Relaxed structures: AgCuAu2Sn2

A uniaxial stress strained AgCuAu2Sn2 along [001]. Positive strain is tensile. Indices refer to the conventional cell of the ordered crystal (Immm). On the tetragonal axes of the simpler crystal in which Cu and Ag aren't told apart, [001] is of the type <001>. The atoms and the rest of the lattice relaxed, so that the only stress is the imposed one.

AgCuAu2Sn2 (Immm), relaxed in PBE (GPAW):
{"group": "Immm", "cell": {"a": 4.048, "b": 4.282, "c": 13.776}, "sites": [["Ag", "2d", 0, 0.5, 0], ["Au", "4i", 0, 0, 0.136], ["Cu", "2b", 0, 0.5, 0.5], ["Sn", "4i", 0, 0, 0.3378]]}

AgCuAu2Sn2 (Immm), -1.5% uniaxial strain along [001], relaxed in PBE (GPAW):
{"group": "Immm", "cell": {"a": 4.09, "b": 4.293, "c": 13.574}, "sites": [["Ag", "2d", 0, 0.5, 0], ["Au", "4i", 0, 0, 0.1362], ["Cu", "2b", 0, 0.5, 0.5], ["Sn", "4i", 0, 0, 0.3395]]}

AgCuAu2Sn2 (Immm), -0.75% uniaxial strain along [001], relaxed in PBE (GPAW):
{"group": "Immm", "cell": {"a": 4.068, "b": 4.288, "c": 13.677}, "sites": [["Ag", "2d", 0, 0.5, 0], ["Au", "4i", 0, 0, 0.1361], ["Cu", "2b", 0, 0.5, 0.5], ["Sn", "4i", 0, 0, 0.3387]]}

AgCuAu2Sn2 (Immm), +0.75% uniaxial strain along [001], relaxed in PBE (GPAW):
{"group": "Immm", "cell": {"a": 4.027, "b": 4.274, "c": 13.884}, "sites": [["Ag", "2d", 0, 0.5, 0], ["Au", "4i", 0, 0, 0.1357], ["Cu", "2b", 0, 0.5, 0.5], ["Sn", "4i", 0, 0, 0.3369]]}

AgCuAu2Sn2 (Immm), +1.5% uniaxial strain along [001], relaxed in PBE (GPAW):
{"group": "Immm", "cell": {"a": 4.005, "b": 4.27, "c": 13.987}, "sites": [["Ag", "2d", 0, 0.5, 0], ["Au", "4i", 0, 0, 0.1354], ["Cu", "2b", 0, 0.5, 0.5], ["Sn", "4i", 0, 0, 0.3358]]}

AgCuAu2Sn2 (Immm), +1.5% uniaxial strain along [001], other dimensions held, relaxed in PBE (GPAW):
{"group": "Immm", "cell": {"a": 4.047, "b": 4.281, "c": 13.987}, "sites": [["Ag", "2d", 0, 0.5, 0], ["Au", "4i", 0, 0, 0.1353], ["Cu", "2b", 0, 0.5, 0.5], ["Sn", "4i", 0, 0, 0.3364]]}
